Relaxed structures: InSi2VO8

In InSi2VO8, every V atom was replaced by P, Nb or Sb. Each began in the structure of InSi2VO8, and the atoms and the lattice relaxed within its symmetry.

InSi2NbO8 (I-4m2), held on the lattice of InSi2VO8, relaxed in PBEsol (VASP):
{"group": "I-4m2", "cell": {"a": 6.404, "c": 5.941}, "sites": [["In", "2a", 0, 0, 0], ["Nb", "2c", 0, 0.5, 0.25], ["O", "8i", 0, 0.1966, 0.328], ["O", "8i", 0, 0.3195, 0.9405], ["Si", "2b", 0, 0, 0.5], ["Si", "2d", 0, 0.5, 0.75]]}
